Relaxed structures: Ta2O5

A uniaxial stress strained Ta2O5 along [001]. Positive strain is tensile. The atoms and the rest of the lattice relaxed, so that the only stress is the imposed one.

Ta2O5 (Pmmn), -0.75% uniaxial strain along [001], relaxed in PBEsol (VASP):
{"group": "Cmmm", "cell": {"a": 3.849, "b": 13.018, "c": 3.838}, "sites": [["O", "2a", 0, 0, 0], ["O", "4i", 0, 0.3151, 0], ["O", "4j", 0, 0.1507, 0.5], ["Ta", "4i", 0, 0.1463, 0]]}

Ta2O5 (Pmmn), +0.75% uniaxial strain along [001], relaxed in PBEsol (VASP):
{"group": "Pmmn", "origin": 2, "cell": {"a": 3.842, "b": 12.989, "c": 3.896}, "sites": [["O", "2a", 0.25, 0.25, 0.9934], ["O", "4e", 0.25, 0.1009, 0.4899], ["O", "4e", 0.25, 0.5647, 0.003], ["Ta", "4e", 0.25, 0.1036, 0.9709]]}

Ta2O5 (Pmmn), +1.5% uniaxial strain along [001], other dimensions held, relaxed in PBEsol (VASP):
{"group": "Pmmn", "origin": 2, "cell": {"a": 3.845, "b": 13.015, "c": 3.925}, "sites": [["O", "2a", 0.25, 0.25, 0.9918], ["O", "4e", 0.25, 0.1014, 0.4885], ["O", "4e", 0.25, 0.5645, 0.004], ["Ta", "4e", 0.25, 0.1037, 0.9628]]}
